Relaxed structures: AgCl

In AgCl, every Ag atom was replaced by Li, Na or Cs. Each began in the structure of AgCl, and the atoms and the lattice relaxed within its symmetry.

LiCl (Fm-3m), relaxed in r2SCAN (VASP) (doubtful):
{"group": "Fm-3m", "cell": {"a": 5.081}, "sites": [["Cl", "4b", 0, 0, 0.5], ["Li", "4a", 0, 0, 0]]}
